Crystal record: CsKAl2Te4 (C2)

CsKAl2Te4 was modelled from CsAlTe2 (C2/c) by replacing 50% of the Cs by K in an ordered pattern.

Method
The geometry is from r2SCAN (VASP, 450 eV cutoff) under symmetry constraints. Values from the hybrid HSE06 (VASP) and PBEsol (VASP) follow a separate relaxation.

Computing times, on virtual CPUs of a shared Intel Xeon server
Method | k-points | One run
r2SCAN (VASP) | 4×4×4 | not given
r2SCAN (GPAW) | 4×4×4 | 4.5 min on 4 CPUs
PBEsol (VASP) | 4×4×4 | not given
MS2 (GPAW) | 4×4×4 | 5.4 min on 4 CPUs
MGGAC (VASP) | 4×4×4 | not given
HSE06 (VASP) | 2×2×2 | not given
DD-RSH-CAM (VASP) | 2×2×3 | not given
One run is the wall time to compute the 8-atom cell from scratch, at fixed geometry with those k-points, plus any analysis of its bands, orbitals and charges, which differs between methods. One run of DD-RSH-CAM (VASP) leaves out the run for its permittivity. Semilocal runs correct the energies, forces and stresses of HSE06 (VASP) for a coarse k-mesh, and a single run's time leaves them out.

Spin-orbit coupling is left out of the properties listed below, though the crystal holds Te. The HSE06 k-mesh is coarse, which can put its gap about 0.1 eV off.

Properties
Band gap (eV): r2SCAN gives 2.30, HSE06 gives 2.74, PBEsol gives 1.84
Formation energy (eV/atom): r2SCAN gives −0.969, HSE06 gives −0.944, PBEsol gives −0.758
Volume per atom (Å³): r2SCAN gives 40.04, HSE06 gives 40.65, PBEsol gives 37.82
Bulk modulus (GPa): r2SCAN gives 12, PBEsol gives 12

In r2SCAN the gap is indirect; the valence edge is mainly Te p; the conduction edge is mainly Al s and Te p.

Stability
At 0 K, PBEsol finds no imaginary vibration at the zone centre, though HSE06 finds a vibration that is very soft or unstable.

Structure
The crystal is monoclinic (C2). Its primitive cell in JSON:
{"lattice_angstrom": [[4.1914, -6.4672, -0.0764], [4.1914, 6.4672, -0.0764], [-2.7174, 0.0, 5.9579]], "species": ["Al", "Al", "Te", "Te", "Te", "Te", "K", "Cs"], "fractional": [[0.4952, 0.5048, 0.25], [0.5028, 0.4972, 0.75], [0.803, 0.5795, 0.1122], [0.1937, 0.4196, 0.886], [0.4205, 0.197, 0.3878], [0.5804, 0.8063, 0.614], [0.8694, 0.1306, 0.25], [0.135, 0.865, 0.75]]}